Computed properties of MgLaAgSiGe (C2221)

MgLaAgSiGe was derived from MgLaAgSi2 (I-4m2) by replacing 50% of the Si by Ge in an ordered pattern.

We optimised the atoms and lattice with plane-wave r2SCAN in our DFT code, keeping the symmetry. For comparison we relaxed it with the hybrid HSE06 (our DFT code), PBEsol (our DFT code) and the hybrid HISS+SOC (our DFT code).

Computing times, on virtual CPUs of a shared AMD EPYC server
Method | k-points | One run
r2SCAN (our DFT code) | 6×5×6 | 1.9 min on 1 CPU
r2SCAN (VASP) | 6×5×6 | not given
PBEsol (our DFT code) | 6×5×6 | 69 s on 1 CPU
OFR2 (VASP) | 6×5×6 | not given
r2SCAN+SOC (our DFT code) | 6×5×6 | 1.8 min on 2 CPUs
HSE06 (our DFT code) | 6×5×6 | 1.7 min on 6 CPUs
HISS+SOC (our DFT code) | 6×5×6 | 4.9 min on 16 CPUs
One run is the wall time to compute the 10-atom cell from scratch, at fixed geometry with those k-points, plus any analysis of its bands, orbitals and charges, which differs between methods.

HSE06 tends to make a metal's bands too wide and its moments too large, so a GGA is often nearer to measurement. HISS+SOC tends to make a metal's bands too wide and its moments too large, so a GGA is often nearer to measurement. HISS is a doubly range-separated hybrid on PBE, with exact exchange only at middle range. The density of states is a broadened average over interpolated bands, and can be 20% or more from the value at the Fermi level itself.

Property | Method and value
Formation energy (eV/atom) | r2SCAN gives −0.540, HSE06 gives −0.544, PBEsol gives −0.540
Volume per atom (Å³) | r2SCAN gives 20.95, HSE06 gives 20.94, PBEsol gives 20.32, HISS+SOC gives 20.85
Bulk modulus (GPa) | PBEsol gives 80
Density of states within 0.4 eV of E_F (states/eV per atom) | r2SCAN gives 0.39, HSE06 gives 0.35, PBEsol gives 0.42, HISS+SOC gives 0.33
Shear modulus (GPa) | PBEsol gives 39
Debye temperature from elasticity (K) | PBEsol gives 308

It has no band gap in r2SCAN. It has none in HSE06 or HISS+SOC either.

At 0 K, r2SCAN finds no imaginary vibration at the zone centre.

The crystal is orthorhombic (C2221). Its primitive cell in extended XYZ format, in Å:
10
Lattice="4.326 4.326 0 4.3233 -4.3233 0 -2.163 -2.163 -5.6001" pbc="T T T"
Mg 4.332 -2.153 -2.8
Mg 4.318 2.156 -2.8
Si 2.162 -2.162 -1.24
Si 0 0 -4.36
Ge 2.163 2.163 -1.189
Ge 4.325 0.001 -4.411
Ag 2.212 -4.273 -2.8
Ag 2.111 -0.051 -2.8
La 2.163 2.163 -5.594
La 4.325 0.001 -0.006